Relaxed structures: TiO2

Films of TiO2 with (001) faces were cut to different thicknesses. Each has the bulk's composition, and bare surfaces. The in-plane lattice was held at the bulk's, and all atoms relaxed.

The (001) surface of TiO2 (P42/mnm), 4.4 Å film, relaxed in r2SCAN (VASP):
9
Lattice="4.6018 0 0 0 4.6018 0 0 0 15.9465" pbc="T T F"
O 3.61 0.992 6.533
O 0.992 3.61 6.533
Ti 2.301 2.301 6.617
Ti 0 0 7.973
O 1.403 1.403 7.973
O 3.199 3.199 7.973
Ti 2.301 2.301 9.329
O 3.61 0.992 9.414
O 0.992 3.61 9.414

The (001) surface of TiO2 (P42/mnm), 5.9 Å film, relaxed in r2SCAN (VASP):
12
Lattice="4.6018 0 0 0 4.6018 0 0 0 17.4198" pbc="T T F"
O 3.595 1.006 6.379
O 1.006 3.595 6.379
Ti 2.301 2.301 6.88
Ti 0 0 7.512
O 1.343 1.343 8.028
O 3.259 3.259 8.028
O 3.644 0.958 9.392
O 0.958 3.644 9.392
Ti 2.301 2.301 9.908
Ti 0 0 10.539
O 1.295 1.295 11.041
O 3.307 3.307 11.041

The (001) surface of TiO2 (P42/mnm), 7.4 Å film, relaxed in r2SCAN (VASP):
15
Lattice="4.6018 0 0 0 4.6018 0 0 0 18.893" pbc="T T F"
O 3.618 0.984 6.48
O 0.984 3.618 6.48
Ti 2.301 2.301 6.688
Ti 0 0 7.793
O 1.397 1.397 7.971
O 3.204 3.204 7.971
O 3.694 0.907 9.447
Ti 2.301 2.301 9.447
O 0.907 3.694 9.447
O 1.397 1.397 10.922
O 3.204 3.204 10.922
Ti 0 0 11.1
Ti 2.301 2.301 12.205
O 3.618 0.984 12.413
O 0.984 3.618 12.413
